Crystal record: HfNbSe2Te2 (P3m1)

HfNbSe2Te2 was modelled from WMoSe2Te2 (P3m1; itself made from WSe2 by substitution) by replacing Mo by Nb, then replacing W by Hf.

Method
We optimised the atoms and lattice with plane-wave PBE+D3(BJ) in VASP, keeping the symmetry.

Computing times, on virtual CPUs of a shared server
Method | k-points | One run
PBE+D3(BJ) (VASP) | 14×14×3 | 3.4 min on 1 CPU
One run is the wall time to compute the 6-atom cell from scratch, at fixed geometry with those k-points, plus any analysis of its bands, orbitals and charges, which differs between methods.

The density of states is a broadened average over interpolated bands, and can be 20% or more from the value at the Fermi level itself.

Structure
The crystal is trigonal, P3m1 (No. 156), with a = 3.626 Å, c = 13.090 Å. Its sites are Se 1a (0, 0, 0.8940), 1b (1/3, 2/3, 0.1116); Nb 1a (0, 0, 0.2296); Te 1b (1/3, 2/3, 0.3740), 1a (0, 0, 0.6190); Hf 1b (1/3, 2/3, 0.7718).

Properties
Property | PBE+D3(BJ)
Formation energy (eV/atom) | −0.760
Volume per atom (Å³) | 24.84
Density of states at E_F (states/eV per atom) | 0.67

It has no band gap in PBE+D3(BJ).